Relaxed structures: GeC

In GeC, every Ge atom was replaced by Si or Sn. Each began in the structure of GeC, and the atoms and the lattice relaxed within its symmetry.

GeC (Fm-3m), relaxed in PBE (VASP):
{"group": "Fm-3m", "cell": {"a": 4.392}, "sites": [["C", "4b", 0, 0, 0.5], ["Ge", "4a", 0, 0, 0]]}

SiC (Fm-3m), relaxed in PBE (VASP):
{"group": "Fm-3m", "cell": {"a": 4.057}, "sites": [["C", "4b", 0, 0, 0.5], ["Si", "4a", 0, 0, 0]]}

SnC (Fm-3m), relaxed in PBE (VASP):
{"group": "Fm-3m", "cell": {"a": 4.8}, "sites": [["C", "4b", 0, 0, 0.5], ["Sn", "4a", 0, 0, 0]]}

SnC (Fm-3m), relaxed in LDA (CP2K):
{"group": "Fm-3m", "cell": {"a": 4.697}, "sites": [["C", "4b", 0, 0, 0.5], ["Sn", "4a", 0, 0, 0]]}

SiC (Fm-3m), held on the lattice of GeC, relaxed in PBE (VASP):
{"group": "Fm-3m", "cell": {"a": 4.392}, "sites": [["C", "4b", 0, 0, 0.5], ["Si", "4a", 0, 0, 0]]}

SiC (Fm-3m), held on the lattice of GeC, relaxed in r2SCAN (VASP):
{"group": "Fm-3m", "cell": {"a": 4.346}, "sites": [["C", "4b", 0, 0, 0.5], ["Si", "4a", 0, 0, 0]]}

SiC (Fm-3m), held on the lattice of GeC, relaxed in LDA (CP2K):
{"group": "Fm-3m", "cell": {"a": 4.291}, "sites": [["C", "4b", 0, 0, 0.5], ["Si", "4a", 0, 0, 0]]}
